Relaxed structures: SnWO5

In SnWO5, a fraction x of the Sn atoms was replaced by Ge. Every composition used one cell of 21 atoms with 3 of these sites, and the atoms and the lattice relaxed.

SnWO5 (Cm), relaxed in PBEsol:
{"group": "Cm", "cell": {"a": 12.476, "b": 7.152, "c": 7.154, "beta": 123.05}, "sites": [["O", "2a", 0.0398, 0.5, 0.0875], ["O", "2a", 0.0492, 0, 0.9372], ["O", "2a", 0.1637, 0, 0.708], ["O", "2a", 0.1776, 0.5, 0.6909], ["O", "2a", 0.2901, 0, 0.3082], ["O", "2a", 0.319, 0.5, 0.3529], ["O", "2a", 0.4227, 0.5, 0.0562], ["O", "4b", 0.119, 0.2261, 0.3345], ["O", "4b", 0.1421, 0.2665, 0.976], ["O", "4b", 0.3586, 0.185, 0.061], ["O", "4b", 0.3747, 0.2026, 0.7172], ["Sn", "2a", 0.1964, 0.5, 0.4421], ["Sn", "2a", 0.2326, 0, 0.5171], ["Sn", "2a", 0.2478, 0.5, 0.0218], ["W", "2a", 0.238, 0, 0.0137], ["W", "4b", 0.492, 0.2642, 0.0038]]}
